Hexagonal CsRbNi2Cl6 from first principles

CsRbNi2Cl6 was derived from RbNiCl3 (P63/mmc) by replacing 50% of the Rb by Cs in an ordered pattern.

Structure relaxed by PBE in our DFT code. Also run on that structure: the hybrid HSE06 (our DFT code) and PBE+U (VASP; U = 6.4 eV on Ni d). Relaxed separately: the machine-learned potential PET-OMat-S.

Computing times, on virtual CPUs of a shared Intel Xeon (Granite Rapids) server
Method | k-points | One run
PBE (our DFT code) | 4×4×5 | 2.4 min on 1 CPU
PBE+U (VASP) | 4×4×5 | not given
r2SCAN+rVV10 (our DFT code) | 4×4×5 | 2.2 min on 2 CPUs
HSE06 (our DFT code) | 3×3×3 | 2.4 min on 4 CPUs
PET-OMat-S | n/a | under 1 s on 1 CPU
One run is the wall time to compute the 10-atom cell from scratch, at fixed geometry with those k-points, plus any analysis of its bands, orbitals and charges, which differs between methods.

Bulk CsRbNi2Cl6 was computed with parallel spins. At its relaxed geometry under PBE, the lower of two antiparallel starts ends within 15 meV per magnetic atom, so the true order is left open.

The crystal is hexagonal (P-6m2). Its primitive cell in POSCAR format:
CsRbNi2Cl6
1.0
-3.6221 6.2737 0
-3.6221 -6.2737 0
0 0 5.9963
Cl Ni Cs Rb
6 2 1 1
Direct
0.8492 0.6985 0.75
0.1513 0.8487 0.25
0.6973 0.8487 0.25
0.3015 0.1508 0.75
0.1513 0.3027 0.25
0.8492 0.1508 0.75
0 0 0.4997
0 0 0.0003
0.6667 0.3333 0.25
0.3333 0.6667 0.75

Band gap (eV): PBE gives 1.22, HSE06 gives 4.20, PBE+U gives 3.37
Formation energy (eV/atom): PBE gives −1.244, PET-OMat-S gives −1.369
Spin moment per atom (μB): PBE gives 0.40, HSE06 gives 0.40, PBE+U gives 0.40
Volume per atom (Å³): PBE gives 27.25, PET-OMat-S gives 26.80
Bulk modulus (GPa): PBE gives 15, PET-OMat-S gives 16
Shear modulus (GPa): PBE gives 6, PET-OMat-S gives 6

In PBE the valence edge is mainly Cl p and Ni d; the conduction edge is mainly Ni d. r2SCAN+rVV10 in our DFT code disagrees on the volume per atom, giving 24.88 Å³.

At 0 K, PBE finds no imaginary vibration at the zone centre.